Relaxed structures: MnNbAs2

The outermost plane of As on both faces of a (10-10) film of MnNbAs2 was replaced by P, Sn or Bi. The film has 12 atoms in its cell. They relaxed, at the in-plane lattice that an earlier step gave it.

A (10-10) film of MnNbAs2, about 9 Å thick, spin-polarized, relaxed in PBE (Quantum ESPRESSO):
12
Lattice="3.5687 0 0 0 6.1188 0 0 0 21.2524" pbc="T T F"
As 0 4.59 6.381
Mn 1.784 6.039 7.465
Nb 1.784 3.169 7.729
As 0 1.382 8.472
As 1.784 4.745 9.659
Mn 0 0 10.626
Nb 0 3.059 10.626
As 1.784 1.374 11.593
As 0 4.736 12.78
Nb 1.784 2.95 13.523
Mn 1.784 0.08 13.788
As 0 1.529 14.871

A (10-10) film of MnNbAs2, about 9 Å thick, with P for the outermost As, spin-polarized, relaxed in PBE (Quantum ESPRESSO):
12
Lattice="3.5687 0 0 0 6.1188 0 0 0 21.4413" pbc="T T F"
P 0 4.599 6.683
Mn 1.784 6.01 7.54
Nb 1.784 3.209 7.786
As 0 1.38 8.56
As 1.784 4.741 9.76
Mn 0 0 10.721
Nb 0 3.059 10.721
As 1.784 1.378 11.682
As 0 4.738 12.881
Nb 1.784 2.91 13.655
Mn 1.784 0.108 13.901
P 0 1.52 14.758

A (10-10) film of MnNbAs2, about 9 Å thick, with Sn for the outermost As, spin-polarized, relaxed in PBE (Quantum ESPRESSO):
12
Lattice="3.5687 0 0 0 6.1188 0 0 0 21.4413" pbc="T T F"
Sn 0 4.581 6.11
Mn 1.784 6.077 7.56
Nb 1.784 3.103 7.844
As 0 1.39 8.558
As 1.784 4.735 9.719
Mn 0 0 10.721
Nb 0 3.059 10.721
As 1.784 1.383 11.722
As 0 4.729 12.884
Nb 1.784 3.015 13.598
Mn 1.784 0.042 13.881
Sn 0 1.538 15.332

A (10-10) film of MnNbAs2, about 9 Å thick, with Bi for the outermost As, spin-polarized, relaxed in PBE (Quantum ESPRESSO):
12
Lattice="3.5687 0 0 0 6.1188 0 0 0 21.4413" pbc="T T F"
Bi 0 4.558 5.921
Mn 1.784 6.084 7.585
Nb 1.784 3.111 7.846
As 0 1.402 8.573
As 1.784 4.734 9.735
Mn 0 0 10.721
Nb 0 3.059 10.721
As 1.784 1.385 11.706
As 0 4.717 12.868
Nb 1.784 3.008 13.595
Mn 1.784 0.035 13.856
Bi 0 1.561 15.52
